Relaxed structures: AlAs

Superlattices of AlAs and AlSb were built with (001) interfaces. Each has n planes of As and then n of Sb, and n was varied. Each stands free: its atoms and lattice relaxed, so the two kinds of layer share one in-plane lattice. The two pure crystals are given unstrained, in the same structure.

Al2SbAs (P-4m2), 1 + 1 superlattice, relaxed in r2SCAN:
{"group": "P-4m2", "cell": {"a": 4.191, "c": 5.933}, "sites": [["Al", "2g", 0, 0.5, 0.269], ["As", "1c", 0.5, 0.5, 0.5], ["Sb", "1a", 0, 0, 0]]}

Al2SbAs (P-4m2), 2 + 2 superlattice, relaxed in r2SCAN:
{"group": "P-4m2", "cell": {"a": 4.197, "c": 11.825}, "sites": [["Al", "1b", 0.5, 0.5, 0], ["Al", "1c", 0.5, 0.5, 0.5], ["Al", "2e", 0, 0, 0.2699], ["As", "2g", 0, 0.5, 0.6147], ["Sb", "2g", 0, 0.5, 0.1349]]}

Al2SbAs (P-4m2), 3 + 3 superlattice, relaxed in r2SCAN:
{"group": "P-4m2", "cell": {"a": 4.197, "c": 17.729}, "sites": [["Al", "2g", 0, 0.5, 0.2701], ["Al", "2g", 0, 0.5, 0.5763], ["Al", "2g", 0, 0.5, 0.9099], ["As", "1d", 0, 0, 0.5], ["As", "2f", 0.5, 0.5, 0.3471], ["Sb", "1b", 0.5, 0.5, 0], ["Sb", "2e", 0, 0, 0.1801]]}

Al2SbAs (P-4m2), 4 + 4 superlattice, relaxed in r2SCAN:
{"group": "P-4m2", "cell": {"a": 4.198, "c": 23.632}, "sites": [["Al", "1a", 0, 0, 0], ["Al", "1d", 0, 0, 0.5], ["Al", "2e", 0, 0, 0.2703], ["Al", "2f", 0.5, 0.5, 0.1353], ["Al", "2f", 0.5, 0.5, 0.3854], ["As", "2g", 0, 0.5, 0.4427], ["As", "2g", 0, 0.5, 0.672], ["Sb", "2g", 0, 0.5, 0.2027], ["Sb", "2g", 0, 0.5, 0.9324]]}

Al2SbAs (P-4m2), 4 + 4 superlattice, relaxed in PBEsol:
{"group": "P-4m2", "cell": {"a": 4.192, "c": 23.555}, "sites": [["Al", "1a", 0, 0, 0], ["Al", "1d", 0, 0, 0.5], ["Al", "2e", 0, 0, 0.2703], ["Al", "2f", 0.5, 0.5, 0.1353], ["Al", "2f", 0.5, 0.5, 0.3854], ["As", "2g", 0, 0.5, 0.4427], ["As", "2g", 0, 0.5, 0.672], ["Sb", "2g", 0, 0.5, 0.2028], ["Sb", "2g", 0, 0.5, 0.9324]]}
